Relaxed structures: Ba2NiP

One point defect at a time was put into Ba2NiP: Ni-on-P antisite; Ba vacancy (site 2 of 2). The perfect cell has 28 atoms. Its lattice was held, and the atoms relaxed.

Ba2NiP (R3m), relaxed in r2SCAN:
{"group": "R3m", "cell": {"a": 4.179, "c": 26.164}, "sites": [["Ba", "3a", 0, 0, 0.0021], ["Ba", "3a", 0, 0, 0.1611], ["Ni", "3a", 0, 0, 0.4149], ["P", "3a", 0, 0, 0.7484]]}

Ba2NiP (R3m), relaxed in r2SCAN+rVV10:
{"group": "R3m", "cell": {"a": 4.134, "c": 25.97}, "sites": [["Ba", "3a", 0, 0, 0.0006], ["Ba", "3a", 0, 0, 0.1626], ["Ni", "3a", 0, 0, 0.4149], ["P", "3a", 0, 0, 0.7484]]}

A neutral Ni-on-P antisite in Ba2NiP (R3m), 28-atom cell, relaxed in r2SCAN:
{"group": "R3", "cell": {"a": 11.056, "c": 26.164}, "sites": [["Ba", "3a", 0, 0, 0.8381], ["Ba", "3a", 0, 0, 0.999], ["Ba", "9b", 0.0494, 0.8107, 0.6649], ["Ba", "9b", 0.0496, 0.8105, 0.5049], ["Ba", "9b", 0.1447, 0.431, 0.9961], ["Ba", "9b", 0.1452, 0.4313, 0.8408], ["Ni", "3a", 0, 0, 0.2518], ["Ni", "3a", 0, 0, 0.5849], ["Ni", "9b", 0.0502, 0.7971, 0.2518], ["Ni", "9b", 0.1421, 0.4293, 0.5851], ["P", "9b", 0.0457, 0.8118, 0.9184], ["P", "9b", 0.1436, 0.4311, 0.2515]]}

A neutral Ni-on-P antisite in Ba2NiP (R3m), 28-atom cell, relaxed in PBEsol:
{"group": "R3", "cell": {"a": 10.822, "c": 25.645}, "sites": [["Ba", "3a", 0, 0, 0.0007], ["Ba", "3a", 0, 0, 0.8365], ["Ba", "9b", 0.0492, 0.8108, 0.6663], ["Ba", "9b", 0.0495, 0.8104, 0.5036], ["Ba", "9b", 0.1448, 0.4309, 0.9972], ["Ba", "9b", 0.1453, 0.4312, 0.8397], ["Ni", "3a", 0, 0, 0.2518], ["Ni", "3a", 0, 0, 0.5848], ["Ni", "9b", 0.0501, 0.7977, 0.2517], ["Ni", "9b", 0.1419, 0.4292, 0.5851], ["P", "9b", 0.0449, 0.8118, 0.9184], ["P", "9b", 0.1438, 0.4315, 0.2515]]}

A neutral Ni-on-P antisite in Ba2NiP (R3m), 28-atom cell, relaxed in r2SCAN+rVV10:
{"group": "R3", "cell": {"a": 10.937, "c": 25.97}, "sites": [["Ba", "3a", 0, 0, 0.1632], ["Ba", "3a", 0, 0, 0.9996], ["Ba", "9b", 0.0472, 0.2359, 0.6692], ["Ba", "9b", 0.0473, 0.2354, 0.8272], ["Ba", "9b", 0.1437, 0.716, 0.163], ["Ba", "9b", 0.1439, 0.7158, 0.0005], ["Ni", "3a", 0, 0, 0.4151], ["Ni", "3a", 0, 0, 0.7482], ["Ni", "9b", 0.0464, 0.2376, 0.0816], ["Ni", "9b", 0.1324, 0.7165, 0.4149], ["P", "9b", 0.046, 0.2356, 0.4151], ["P", "9b", 0.145, 0.7121, 0.7483]]}

A neutral Ba vacancy (site 2 of 2) in Ba2NiP (R3m), 28-atom cell, relaxed in r2SCAN:
{"group": "R3", "cell": {"a": 11.056, "c": 26.164}, "sites": [["Ba", "3a", 0, 0, 0.1437], ["Ba", "9b", 0.0515, 0.8126, 0.8061], ["Ba", "9b", 0.0574, 0.8059, 0.6487], ["Ba", "9b", 0.1411, 0.4166, 0.9826], ["Ba", "9b", 0.1424, 0.43, 0.1393], ["Ni", "3a", 0, 0, 0.7257], ["Ni", "9b", 0.0479, 0.8087, 0.3937], ["Ni", "9b", 0.147, 0.4341, 0.7299], ["P", "3a", 0, 0, 0.3919], ["P", "9b", 0.0466, 0.8123, 0.0647], ["P", "9b", 0.1464, 0.429, 0.3928]]}

A neutral Ba vacancy (site 2 of 2) in Ba2NiP (R3m), 28-atom cell, relaxed in PBEsol:
{"group": "R3", "cell": {"a": 10.822, "c": 25.645}, "sites": [["Ba", "3a", 0, 0, 0.2871], ["Ba", "9b", 0.0502, 0.8119, 0.9506], ["Ba", "9b", 0.0558, 0.8059, 0.7903], ["Ba", "9b", 0.1404, 0.4161, 0.1238], ["Ba", "9b", 0.1428, 0.4306, 0.2838], ["Ni", "3a", 0, 0, 0.8687], ["Ni", "9b", 0.0472, 0.8087, 0.5363], ["Ni", "9b", 0.1448, 0.4311, 0.8723], ["P", "3a", 0, 0, 0.5344], ["P", "9b", 0.0468, 0.812, 0.2074], ["P", "9b", 0.1452, 0.4288, 0.5359]]}

A neutral Ba vacancy (site 2 of 2) in Ba2NiP (R3m), 28-atom cell, relaxed in r2SCAN+rVV10:
{"group": "R3", "cell": {"a": 10.937, "c": 25.97}, "sites": [["Ba", "3a", 0, 0, 0.4264], ["Ba", "9b", 0.0456, 0.2364, 0.0973], ["Ba", "9b", 0.0583, 0.251, 0.2572], ["Ba", "9b", 0.1391, 0.724, 0.591], ["Ba", "9b", 0.1459, 0.7176, 0.4303], ["Ni", "3a", 0, 0, 0.8458], ["Ni", "9b", 0.0464, 0.2333, 0.5084], ["Ni", "9b", 0.142, 0.7143, 0.8445], ["P", "3a", 0, 0, 0.1799], ["P", "9b", 0.0503, 0.2376, 0.8453], ["P", "9b", 0.145, 0.7133, 0.1734]]}
